Relaxed structures: NaCl

In NaCl, every Na atom was replaced by Li, Ag, Cs or Tl. Each began in the structure of NaCl, and the atoms and the lattice relaxed within its symmetry.

AgCl (Fm-3m), held on the lattice of NaCl, relaxed in PBEsol (VASP):
{"group": "Fm-3m", "cell": {"a": 5.604}, "sites": [["Ag", "4a", 0, 0, 0], ["Cl", "4b", 0, 0, 0.5]]}
